Relaxed structures: TaSe2

The amount of In in TaSe2 was varied, by putting it in place of one Ta atom in cells of 36, 21 and 12 atoms. In each cell the atoms and the lattice relaxed.

TaSe2 (R3m), relaxed in vdW-DF2 (SIESTA):
{"group": "R3m", "cell": {"a": 3.577, "c": 20.142}, "sites": [["Se", "3a", 0, 0, 0.582], ["Se", "3a", 0, 0, 0.7512], ["Ta", "3a", 0, 0, 0]]}

In substituting for Ta in TaSe2 (R3m), 8.33% In, relaxed in r2SCAN+D3(BJ) (our DFT code):
36
Lattice="5.2053 5.015 -6.4497 -5.2053 5.015 -6.4497 -5.2053 7.036 6.462" pbc="T T T"
Se -1.724 8.959 -8.1
Se -3.47 11.833 -8.121
In -3.47 14.027 -6.532
Ta -3.47 8.02 -6.441
Ta 0.082 8.096 -6.436
Ta -1.642 10.953 -6.445
Se -3.47 5.946 -4.847
Se 0.019 6.08 -4.805
Se 3.451 6.08 -4.805
Se -5.209 8.964 -4.789
Se -1.731 8.964 -4.789
Se -3.47 11.877 -4.823
Se 1.735 9.089 -4.711
Se -5.299 15.103 -4.709
Se -6.802 10.117 -1.753
Se -0.138 10.117 -1.753
Se -0.011 3.944 -1.651
Se -3.47 4.08 -1.707
Se -3.47 10.073 -1.669
Se -5.207 7.079 -1.622
Se -1.733 7.079 -1.622
Se -8.676 12.977 -1.573
Se -5.179 13.116 -1.614
Se -1.761 13.116 -1.614
Ta -1.817 3.081 0.013
Ta -0.094 5.938 0.004
Ta -3.47 5.967 0.017
Ta -5.168 9.163 0.017
Ta -1.772 9.163 0.017
Ta -6.805 11.985 0.026
Ta -3.47 12.021 0.023
Ta -0.135 11.985 0.026
Se -5.217 7.08 1.639
Se -1.723 7.08 1.639
Se -6.847 10.088 1.741
Se -3.47 10.061 1.705

In substituting for Ta in TaSe2 (R3m), 8.33% In, relaxed in rVV10 (our DFT code):
36
Lattice="5.2851 5.0871 -6.4737 -5.2851 5.0871 -6.4737 -5.2851 7.1419 6.4897" pbc="T T T"
Se -1.741 9.086 -8.156
Se -3.523 11.981 -8.19
In -3.523 14.236 -6.615
Ta 1.762 5.094 -6.459
Ta -3.523 8.139 -6.463
Ta 0.08 8.193 -6.453
Ta -1.683 11.097 -6.46
Se -3.523 6.035 -4.833
Se 0.018 6.16 -4.781
Se 3.505 6.16 -4.781
Se -5.295 9.09 -4.774
Se -1.751 9.09 -4.774
Se -3.523 12.051 -4.818
Se 1.762 9.214 -4.695
Se -5.377 15.331 -4.711
Se -6.883 10.289 -1.789
Se -0.163 10.289 -1.789
Se -0.021 3.999 -1.682
Se -3.523 4.135 -1.73
Se -3.523 10.232 -1.687
Se -5.258 13.306 -1.651
Se -1.788 13.306 -1.651
Se -5.29 7.179 -1.639
Se -1.757 7.179 -1.639
Se -8.808 13.174 -1.603
Ta -1.842 3.106 0.021
Ta -3.523 6.044 0.026
Ta -0.078 6.01 0.013
Ta -5.249 9.292 0.025
Ta -1.798 9.292 0.025
Ta -6.918 12.194 0.035
Ta -0.129 12.194 0.035
Se -5.302 7.181 1.669
Se -1.745 7.181 1.669
Se -3.523 10.216 1.734
Se -6.955 10.244 1.762

In substituting for Ta in TaSe2 (R3m), 14.3% In, relaxed in r2SCAN+D3(BJ) (our DFT code):
{"group": "R3", "cell": {"a": 9.263, "c": 19.243}, "sites": [["In", "3a", 0, 0, 0.4347], ["Se", "3a", 0, 0, 0.6725], ["Se", "3a", 0, 0, 0.8494], ["Se", "9b", 0.0494, 0.7969, 0.3426], ["Se", "9b", 0.052, 0.7913, 0.5167], ["Se", "9b", 0.1335, 0.4289, 0.8462], ["Se", "9b", 0.1338, 0.4293, 0.6763], ["Ta", "9b", 0.0378, 0.8067, 0.0942], ["Ta", "9b", 0.1511, 0.4398, 0.4276]]}

In substituting for Ta in TaSe2 (R3m), 14.3% In, relaxed in rVV10 (our DFT code):
{"group": "R3", "cell": {"a": 9.411, "c": 19.273}, "sites": [["In", "3a", 0, 0, 0.4394], ["Se", "3a", 0, 0, 0.67], ["Se", "3a", 0, 0, 0.8506], ["Se", "9b", 0.0491, 0.7972, 0.3417], ["Se", "9b", 0.0522, 0.7875, 0.5188], ["Se", "9b", 0.1326, 0.4287, 0.8471], ["Se", "9b", 0.1331, 0.4294, 0.6743], ["Ta", "9b", 0.0366, 0.807, 0.0935], ["Ta", "9b", 0.1517, 0.4406, 0.427]]}

In substituting for Ta in TaSe2 (R3m), 25% In, relaxed in r2SCAN+D3(BJ) (our DFT code):
{"group": "R3m", "cell": {"a": 7.09, "c": 19.391}, "sites": [["In", "3a", 0, 0, 0.5224], ["Se", "3a", 0, 0, 0.7463], ["Se", "3a", 0, 0, 0.9082], ["Se", "9b", 0.034, 0.517, 0.9229], ["Se", "9b", 0.1684, 0.3368, 0.0802], ["Ta", "9b", 0.1785, 0.357, 0.8269]]}

In substituting for Ta in TaSe2 (R3m), 25% In, relaxed in rVV10 (our DFT code):
{"group": "R3m", "cell": {"a": 7.255, "c": 19.414}, "sites": [["In", "3a", 0, 0, 0.4625], ["Se", "3a", 0, 0, 0.0939], ["Se", "3a", 0, 0, 0.2575], ["Se", "9b", 0.0074, 0.5037, 0.2538], ["Se", "9b", 0.1899, 0.3798, 0.4095], ["Ta", "9b", 0.0245, 0.5122, 0.5097]]}
